Relaxed structures: ScAlN2

Films of ScAlN2 with (010) faces were cut to different thicknesses. Each has the bulk's composition, and bare surfaces. Indices refer to the conventional cell of the ordered crystal (Cm). The in-plane lattice was held at the bulk's, and all atoms relaxed.

The (010) surface of ScAlN2 (Cm), 5.1 Å film, relaxed in r2SCAN (VASP):
12
Lattice="4.9269 -0.0006 0 -0.0044 5.8534 0 0 0 16.6254" pbc="T T F"
Sc 2.564 0.887 6.544
N 0.493 0.868 6.581
N 3.082 4.799 6.763
Al 4.862 5.038 6.927
Sc 0.148 1.979 8.313
N 2.858 2.006 8.313
Al 2.513 3.903 8.313
N 0.633 4.043 8.313
Al 4.862 5.038 9.698
N 3.082 4.799 9.863
N 0.493 0.868 10.044
Sc 2.564 0.887 10.082

The (010) surface of ScAlN2 (Cm), 5.1 Å film, relaxed in PBE (VASP):
12
Lattice="4.9918 0 0 -0.0038 5.8645 0 0 0 16.6254" pbc="T T F"
Sc 2.579 0.887 6.55
N 0.52 0.873 6.581
N 3.127 4.815 6.754
Al 4.92 5.054 6.928
Sc 0.127 1.977 8.313
N 2.917 2.004 8.313
Al 2.545 3.911 8.313
N 0.647 4.037 8.313
Al 4.92 5.054 9.697
N 3.127 4.815 9.872
N 0.52 0.873 10.045
Sc 2.579 0.887 10.076

The (010) surface of ScAlN2 (Cm), 10.1 Å film, relaxed in r2SCAN (VASP):
24
Lattice="4.9269 -0.0006 0 -0.0044 5.8534 0 0 0 21.6811" pbc="T T F"
Sc 2.562 0.937 6.497
N 0.497 0.905 6.593
N 3.077 4.879 6.81
Al 4.85 5.103 7.048
N 2.872 2.054 8.243
Sc 0.137 2.012 8.294
Al 2.496 3.922 8.289
N 0.621 4.065 8.375
N 3.075 4.71 9.9
Sc 2.596 0.872 9.989
Al 0.023 4.813 10.023
N 0.423 0.847 10.103
N 0.42 3.774 11.578
Al 0.025 1.886 11.658
Sc 2.594 3.798 11.692
N 3.077 1.783 11.781
N 0.623 1.138 13.306
Al 2.498 0.996 13.392
Sc 0.135 4.939 13.387
N 2.87 4.98 13.438
Al 4.852 2.176 14.633
N 3.08 1.952 14.871
N 0.495 3.831 15.088
Sc 2.56 3.864 15.185

The (010) surface of ScAlN2 (Cm), 10.1 Å film, relaxed in PBE (VASP):
24
Lattice="4.9918 0 0 -0.0038 5.8645 0 0 0 21.6811" pbc="T T F"
Sc 2.578 0.936 6.495
N 0.525 0.908 6.589
N 3.123 4.894 6.8
Al 4.907 5.118 7.047
N 2.931 2.051 8.234
Sc 0.116 2.012 8.285
Al 2.528 3.928 8.284
N 0.635 4.061 8.37
N 3.12 4.723 9.908
Sc 2.612 0.876 9.982
Al 0.019 4.824 10.025
N 0.444 0.855 10.092
N 0.442 3.787 11.589
Al 0.021 1.892 11.656
Sc 2.61 3.808 11.699
N 3.121 1.791 11.774
N 0.637 1.129 13.311
Al 2.53 0.996 13.397
Sc 0.115 4.944 13.396
N 2.93 4.983 13.447
Al 4.909 2.186 14.634
N 3.125 1.962 14.881
N 0.523 3.84 15.093
Sc 2.576 3.869 15.186

The (010) surface of ScAlN2 (Cm), 15.2 Å film, relaxed in r2SCAN (VASP):
36
Lattice="4.9269 -0.0006 0 -0.0044 5.8534 0 0 0 26.7368" pbc="T T F"
Sc 2.56 0.964 6.513
N 0.496 0.932 6.62
N 3.077 4.898 6.795
Al 4.847 5.125 7.048
Sc 0.139 2.033 8.325
N 2.871 2.075 8.265
Al 2.495 3.947 8.277
N 0.622 4.088 8.373
N 3.082 4.744 9.875
Sc 2.595 0.896 10.009
Al 0.026 4.837 10.02
N 0.425 0.866 10.143
N 0.419 3.779 11.568
Sc 2.587 3.81 11.642
Al 0.022 1.889 11.73
N 3.07 1.81 11.808
Al 2.486 0.974 13.368
N 0.602 1.119 13.368
Sc 0.125 4.905 13.368
N 2.878 4.97 13.368
N 3.07 1.81 14.929
Al 0.022 1.889 15.007
Sc 2.587 3.81 15.095
N 0.419 3.779 15.169
N 0.425 0.866 16.594
Sc 2.595 0.896 16.727
Al 0.026 4.837 16.716
N 3.082 4.744 16.862
Sc 0.139 2.033 18.412
N 0.622 4.088 18.363
N 2.871 2.075 18.472
Al 2.495 3.947 18.46
Al 4.847 5.125 19.689
N 3.077 4.898 19.942
N 0.496 0.932 20.117
Sc 2.56 0.964 20.224

The (010) surface of ScAlN2 (Cm), 15.2 Å film, relaxed in PBE (VASP):
36
Lattice="4.9918 0 0 -0.0038 5.8645 0 0 0 26.7368" pbc="T T F"
Sc 2.576 0.962 6.503
N 0.524 0.935 6.607
N 3.123 4.913 6.774
Al 4.905 5.14 7.039
N 2.93 2.072 8.248
Sc 0.118 2.032 8.309
Al 2.528 3.952 8.263
N 0.636 4.083 8.36
N 3.128 4.758 9.873
Sc 2.61 0.9 9.996
Al 0.023 4.849 10.015
N 0.446 0.875 10.125
N 0.441 3.793 11.572
Sc 2.604 3.82 11.64
Al 0.019 1.895 11.723
N 3.115 1.817 11.795
Al 2.518 0.975 13.368
N 0.615 1.112 13.368
Sc 0.105 4.911 13.368
N 2.938 4.972 13.368
N 3.115 1.817 14.942
Al 0.019 1.895 15.014
Sc 2.604 3.82 15.097
N 0.441 3.793 15.165
N 0.446 0.875 16.611
Sc 2.61 0.9 16.741
Al 0.023 4.849 16.722
N 3.128 4.758 16.864
Sc 0.118 2.032 18.428
N 0.636 4.083 18.377
N 2.93 2.072 18.489
Al 2.528 3.952 18.474
Al 4.905 5.14 19.698
N 3.123 4.913 19.962
N 0.524 0.935 20.13
Sc 2.576 0.962 20.234
